Relaxed structures: ZrNiGe

Films of ZrNiGe with (100) faces were cut to different thicknesses. Each has the bulk's composition, and bare surfaces. The in-plane lattice was held at the bulk's, and all atoms relaxed.

The (100) surface of ZrNiGe (Pnma), 6.5 Å film, relaxed in r2SCAN:
12
Lattice="3.8781 0 0 0 7.3307 0 0 0 19.2682" pbc="T T F"
Ge 0.97 0.544 6.597
Ni 2.909 6.958 7.457
Zr 2.909 2.234 7.686
Zr 0.97 5.251 8.091
Ni 0.97 0.487 9.062
Ge 0.97 2.853 9.517
Ge 2.909 6.518 9.751
Ni 2.909 4.153 10.206
Zr 2.909 1.586 11.177
Zr 0.97 5.899 11.582
Ni 0.97 3.293 11.811
Ge 2.909 4.209 12.671

The (100) surface of ZrNiGe (Pnma), 6.5 Å film, relaxed in PBEsol:
12
Lattice="3.8511 0 0 0 7.296 0 0 0 19.2682" pbc="T T F"
Ge 0.963 0.558 6.606
Ni 2.888 6.925 7.46
Zr 2.888 2.237 7.715
Zr 0.963 5.203 8.096
Ni 0.963 0.485 9.067
Ge 0.963 2.832 9.53
Ge 2.888 6.48 9.739
Ni 2.888 4.133 10.201
Zr 2.888 1.555 11.172
Zr 0.963 5.885 11.554
Ni 0.963 3.277 11.808
Ge 2.888 4.206 12.662

The (100) surface of ZrNiGe (Pnma), 9.8 Å film, relaxed in r2SCAN:
18
Lattice="3.8781 0 0 0 7.3307 0 0 0 22.519" pbc="T T F"
Ge 0.97 0.602 6.574
Ni 2.909 6.968 7.372
Zr 2.909 2.258 7.759
Zr 0.97 5.199 8.006
Ni 0.97 0.495 9.017
Ge 0.97 2.907 9.64
Ge 2.909 6.444 9.611
Ni 2.909 4.113 10.355
Zr 2.909 1.45 11.086
Zr 0.97 5.881 11.433
Ni 0.97 3.217 12.164
Ge 0.97 0.886 12.908
Ge 2.909 4.424 12.879
Ni 2.909 6.836 13.502
Zr 2.909 2.132 14.513
Zr 0.97 5.072 14.76
Ni 0.97 0.363 15.147
Ge 2.909 6.728 15.945

The (100) surface of ZrNiGe (Pnma), 9.8 Å film, relaxed in PBEsol:
18
Lattice="3.8511 0 0 0 7.296 0 0 0 22.519" pbc="T T F"
Ge 0.963 0.619 6.6
Ni 2.888 6.935 7.393
Zr 2.888 2.263 7.8
Zr 0.963 5.15 8.037
Ni 0.963 0.492 9.036
Ge 2.888 6.407 9.621
Ge 0.963 2.882 9.665
Ni 2.888 4.094 10.353
Zr 2.888 1.431 11.085
Zr 0.963 5.865 11.434
Ni 0.963 3.202 12.166
Ge 0.963 0.889 12.898
Ge 2.888 4.414 12.854
Ni 2.888 6.804 13.483
Zr 2.888 2.146 14.482
Zr 0.963 5.033 14.719
Ni 0.963 0.361 15.126
Ge 2.888 6.677 15.919

The (100) surface of ZrNiGe (Pnma), 13.0 Å film, relaxed in r2SCAN:
24
Lattice="3.8781 0 0 0 7.3307 0 0 0 25.7698" pbc="T T F"
Ge 0.97 0.605 6.553
Ni 2.909 6.961 7.348
Zr 2.909 2.248 7.752
Zr 0.97 5.196 7.999
Ni 0.97 0.493 8.993
Ge 0.97 2.887 9.634
Ge 2.909 6.454 9.592
Ni 2.909 4.113 10.31
Zr 2.909 1.434 11.119
Zr 0.97 5.907 11.399
Ni 0.97 3.206 12.133
Ge 2.909 4.482 12.781
Ge 0.97 0.817 12.989
Ni 2.909 6.871 13.637
Zr 2.909 2.242 14.37
Zr 0.97 5.099 14.651
Ni 0.97 0.447 15.46
Ge 2.909 6.552 16.136
Ge 0.97 2.788 16.178
Ni 2.909 4.158 16.777
Zr 2.909 1.53 17.77
Zr 0.97 5.913 18.018
Ni 0.97 3.296 18.421
Ge 2.909 4.27 19.216

The (100) surface of ZrNiGe (Pnma), 13.0 Å film, relaxed in PBEsol:
24
Lattice="3.8511 0 0 0 7.296 0 0 0 25.7698" pbc="T T F"
Ge 0.963 0.62 6.596
Ni 2.888 6.929 7.387
Zr 2.888 2.253 7.809
Zr 0.963 5.145 8.044
Ni 0.963 0.49 9.028
Ge 2.888 6.415 9.617
Ge 0.963 2.864 9.675
Ni 2.888 4.093 10.326
Zr 2.888 1.415 11.13
Zr 0.963 5.889 11.418
Ni 0.963 3.193 12.149
Ge 2.888 4.471 12.779
Ge 0.963 0.823 12.991
Ni 2.888 6.841 13.62
Zr 2.888 2.241 14.352
Zr 0.963 5.063 14.64
Ni 0.963 0.445 15.444
Ge 2.888 6.512 16.095
Ge 0.963 2.767 16.153
Ni 2.888 4.138 16.742
Zr 2.888 1.497 17.726
Zr 0.963 5.901 17.961
Ni 0.963 3.281 18.383
Ge 2.888 4.268 19.174
